Relaxed structures: LiAg2In

In LiAg2In, every Li atom was replaced by Mg or Sc. Each began in the structure of LiAg2In, and the atoms and the lattice relaxed within its symmetry.

LiAg2In (Fm-3m), relaxed in PBEsol (VASP):
{"group": "Fm-3m", "cell": {"a": 6.506}, "sites": [["Ag", "8c", 0.25, 0.25, 0.25], ["In", "4a", 0, 0, 0], ["Li", "4b", 0, 0, 0.5]]}

LiAg2In (Fm-3m), relaxed in rVV10 (Quantum ESPRESSO):
{"group": "Fm-3m", "cell": {"a": 6.678}, "sites": [["Ag", "8c", 0.25, 0.25, 0.25], ["In", "4a", 0, 0, 0], ["Li", "4b", 0, 0, 0.5]]}

MgAg2In (Fm-3m), relaxed in rVV10 (Quantum ESPRESSO):
{"group": "Fm-3m", "cell": {"a": 6.797}, "sites": [["Ag", "8c", 0.25, 0.25, 0.25], ["In", "4a", 0, 0, 0], ["Mg", "4b", 0, 0, 0.5]]}

MgAg2In (Fm-3m), relaxed in PBE (SIESTA):
{"group": "Fm-3m", "cell": {"a": 6.782}, "sites": [["Ag", "8c", 0.25, 0.25, 0.25], ["In", "4a", 0, 0, 0], ["Mg", "4b", 0, 0, 0.5]]}

ScAg2In (Fm-3m), relaxed in PBEsol (VASP):
{"group": "Fm-3m", "cell": {"a": 6.677}, "sites": [["Ag", "8c", 0.25, 0.25, 0.25], ["In", "4a", 0, 0, 0], ["Sc", "4b", 0, 0, 0.5]]}

ScAg2In (Fm-3m), relaxed in rVV10 (Quantum ESPRESSO):
{"group": "Fm-3m", "cell": {"a": 6.822}, "sites": [["Ag", "8c", 0.25, 0.25, 0.25], ["In", "4a", 0, 0, 0], ["Sc", "4b", 0, 0, 0.5]]}

MgAg2In (Fm-3m), held on the lattice of LiAg2In, relaxed in PBEsol (VASP):
{"group": "Fm-3m", "cell": {"a": 6.506}, "sites": [["Ag", "8c", 0.25, 0.25, 0.25], ["In", "4a", 0, 0, 0], ["Mg", "4b", 0, 0, 0.5]]}

MgAg2In (Fm-3m), held on the lattice of LiAg2In, relaxed in rVV10 (Quantum ESPRESSO):
{"group": "Fm-3m", "cell": {"a": 6.678}, "sites": [["Ag", "8c", 0.25, 0.25, 0.25], ["In", "4a", 0, 0, 0], ["Mg", "4b", 0, 0, 0.5]]}

MgAg2In (Fm-3m), held on the lattice of LiAg2In, relaxed in PBE (SIESTA):
{"group": "Fm-3m", "cell": {"a": 6.656}, "sites": [["Ag", "8c", 0.25, 0.25, 0.25], ["In", "4a", 0, 0, 0], ["Mg", "4b", 0, 0, 0.5]]}
